Relaxed structures: In2GaTe2Se

Hydrostatic pressure was applied to In2GaTe2Se. The atoms and the lattice relaxed at each pressure.

In2GaTe2Se (Immm), unstable to distortion according to a learned potential, relaxed in LDA (CP2K):
{"group": "Immm", "cell": {"a": 4.139, "b": 5.989, "c": 12.464}, "sites": [["Ga", "2a", 0, 0, 0], ["In", "4i", 0, 0, 0.3427], ["Se", "2d", 0, 0.5, 0], ["Te", "4j", 0, 0.5, 0.3373]]}

In2GaTe2Se (Immm), at 1 GPa, relaxed in r2SCAN (VASP):
{"group": "Immm", "cell": {"a": 4.187, "b": 6.062, "c": 12.563}, "sites": [["Ga", "2a", 0, 0, 0], ["In", "4i", 0, 0, 0.3425], ["Se", "2d", 0, 0.5, 0], ["Te", "4j", 0, 0.5, 0.3367]]}

In2GaTe2Se (Immm), at 1 GPa, relaxed in PBEsol (VASP):
{"group": "Immm", "cell": {"a": 4.14, "b": 5.988, "c": 12.472}, "sites": [["Ga", "2a", 0, 0, 0], ["In", "4i", 0, 0, 0.3424], ["Se", "2d", 0, 0.5, 0], ["Te", "4j", 0, 0.5, 0.3376]]}

In2GaTe2Se (Immm), at 1 GPa, relaxed in LDA (CP2K):
{"group": "Immm", "cell": {"a": 4.116, "b": 5.952, "c": 12.402}, "sites": [["Ga", "2a", 0, 0, 0], ["In", "4i", 0, 0, 0.3426], ["Se", "2d", 0, 0.5, 0], ["Te", "4j", 0, 0.5, 0.3374]]}

In2GaTe2Se (Immm), at 2 GPa, relaxed in r2SCAN (VASP):
{"group": "Immm", "cell": {"a": 4.163, "b": 6.022, "c": 12.502}, "sites": [["Ga", "2a", 0, 0, 0], ["In", "4i", 0, 0, 0.3424], ["Se", "2d", 0, 0.5, 0], ["Te", "4j", 0, 0.5, 0.337]]}

In2GaTe2Se (Immm), at 2 GPa, relaxed in PBEsol (VASP):
{"group": "Immm", "cell": {"a": 4.118, "b": 5.951, "c": 12.412}, "sites": [["Ga", "2a", 0, 0, 0], ["In", "4i", 0, 0, 0.3423], ["Se", "2d", 0, 0.5, 0], ["Te", "4j", 0, 0.5, 0.3377]]}

In2GaTe2Se (Immm), at 2 GPa, relaxed in LDA (CP2K):
{"group": "Immm", "cell": {"a": 4.094, "b": 5.918, "c": 12.344}, "sites": [["Ga", "2a", 0, 0, 0], ["In", "4i", 0, 0, 0.3424], ["Se", "2d", 0, 0.5, 0], ["Te", "4j", 0, 0.5, 0.3376]]}

In2GaTe2Se (Immm), at 3 GPa, relaxed in r2SCAN (VASP):
{"group": "Immm", "cell": {"a": 4.141, "b": 5.984, "c": 12.446}, "sites": [["Ga", "2a", 0, 0, 0], ["In", "4i", 0, 0, 0.3422], ["Se", "2d", 0, 0.5, 0], ["Te", "4j", 0, 0.5, 0.3372]]}

In2GaTe2Se (Immm), at 3 GPa, relaxed in PBEsol (VASP):
{"group": "Immm", "cell": {"a": 4.095, "b": 5.918, "c": 12.355}, "sites": [["Ga", "2a", 0, 0, 0], ["In", "4i", 0, 0, 0.3421], ["Se", "2d", 0, 0.5, 0], ["Te", "4j", 0, 0.5, 0.3379]]}

In2GaTe2Se (Immm), at 3 GPa, relaxed in LDA (CP2K):
{"group": "Immm", "cell": {"a": 4.075, "b": 5.887, "c": 12.291}, "sites": [["Ga", "2a", 0, 0, 0], ["In", "4i", 0, 0, 0.3422], ["Se", "2d", 0, 0.5, 0], ["Te", "4j", 0, 0.5, 0.3377]]}
